Triclinic MgHg3Zn2S2Se4 from first principles

This crystal was modelled from Cd2ZnSSe2 (Imm2; itself made from CdSe by substitution) by replacing Cd by Mg, then replacing 75% of the Mg by Hg in an ordered pattern.

The geometry is from r2SCAN (our DFT code, 500 eV cutoff). Single-point runs followed with G0W0@r2SCAN (VASP). Values from PBEsol (our DFT code) follow a separate relaxation.

Computing times, on virtual CPUs of a shared AMD EPYC server
Method | k-points | One run
r2SCAN (our DFT code) | 4×4×4 | 3 min on 1 CPU
PBEsol (our DFT code) | 4×4×4 | 2 min on 1 CPU
r2SCAN+D4 (our DFT code) | 4×4×4 | 88 s on 1 CPU
HSE06 (our DFT code) | 2×2×2 | 66 s on 1 CPU
G0W0@r2SCAN (VASP) | 2×2×2 | not given
evGW0@PBEsol (VASP) | 2×2×2 | not given
One run is the wall time to compute the 12-atom cell from scratch, at fixed geometry with those k-points, plus any analysis of its bands, orbitals and charges, which differs between methods. Semilocal runs correct the energies, forces and stresses of HSE06 (our DFT code) for a coarse k-mesh, and a single run's time leaves them out.

The G0W0@r2SCAN gap is rough, as its basis and k-mesh aren't fully converged. Spin-orbit coupling is left out of the properties listed below, though the crystal holds Hg. The formation energy's elemental references include the S8 molecule.

The crystal is triclinic (P1). Its primitive cell in POSCAR format:
MgHg3Zn2S2Se4
1.0
4.1043 0.009 -5.9098
4.1044 -0.0094 5.9099
-2.0519 -6.2499 -2.9452
S Zn Se Hg Mg
2 2 4 3 1
Direct
0.8586 0.6416 0.9991
0.3615 0.1437 0.0121
0.0084 0.9952 0.0021
0.5048 0.4924 0.0001
0.3873 0.448 0.6762
0.887 0.9584 0.6855
0.3911 0.7833 0.3143
0.8718 0.2665 0.3107
0.4938 0.8475 0.6875
0.9939 0.3491 0.6811
0.9984 0.6614 0.3152
0.4935 0.163 0.3162

Property | Method and value
Band gap (eV) | r2SCAN gives 0.66, G0W0@r2SCAN gives 1.08, PBEsol gives 0.20
Formation energy (eV/atom) | r2SCAN gives −0.657, PBEsol gives −0.537
Volume per atom (Å³) | r2SCAN gives 25.29, PBEsol gives 24.80
Bulk modulus (GPa) | PBEsol gives 57

In r2SCAN the gap is direct in this ordered cell; the valence edge is mainly Se p. The self-consistent evGW0@PBEsol in the program VASP gives a band gap of 0.92 eV.

At 0 K, r2SCAN finds no imaginary vibration at the zone centre.